Relaxed structures: Mn2Pt2GaBi

In Mn2Pt2GaBi, the spins of the Mn atoms were started parallel, alternating in sign from one plane of Mn to the next, or absent. Indices refer to the conventional cell of the ordered crystal (R3m). The atoms, the lattice and the sizes of the moments relaxed in each state.

Mn2Pt2GaBi (R3m), spins alternating (0001) planes, relaxed in PBE (VASP):
{"group": "R3m", "cell": {"a": 4.408, "c": 21.448}, "sites": [["Bi", "3a", 0, 0, 0.2491], ["Ga", "3a", 0, 0, 0.7481], ["Mn", "3a", 0, 0, 0.0082], ["Mn", "3a", 0, 0, 0.4964], ["Pt", "3a", 0, 0, 0.3795], ["Pt", "3a", 0, 0, 0.8687]]}

Mn2Pt2GaBi (started in R3m), spins alternating (10-10) planes, relaxed in PBE (VASP):
{"group": "Cm", "cell": {"a": 7.392, "b": 4.349, "c": 7.843, "beta": 107.5}, "sites": [["Bi", "2a", 0.2477, 0, 0.76], ["Ga", "2a", 0.2583, 0.5, 0.2532], ["Mn", "2a", 0.0135, 0, 0.0234], ["Mn", "2a", 0.4869, 0, 0.4803], ["Pt", "2a", 0.3573, 0.5, 0.593], ["Pt", "2a", 0.3864, 0, 0.1401]]}

Mn2Pt2GaBi (R3m), no spin, relaxed in PBE (VASP):
{"group": "R3m", "cell": {"a": 4.114, "c": 22.99}, "sites": [["Bi", "3a", 0, 0, 0.256], ["Ga", "3a", 0, 0, 0.7509], ["Mn", "3a", 0, 0, 0.0178], ["Mn", "3a", 0, 0, 0.4867], ["Pt", "3a", 0, 0, 0.3807], ["Pt", "3a", 0, 0, 0.858]]}
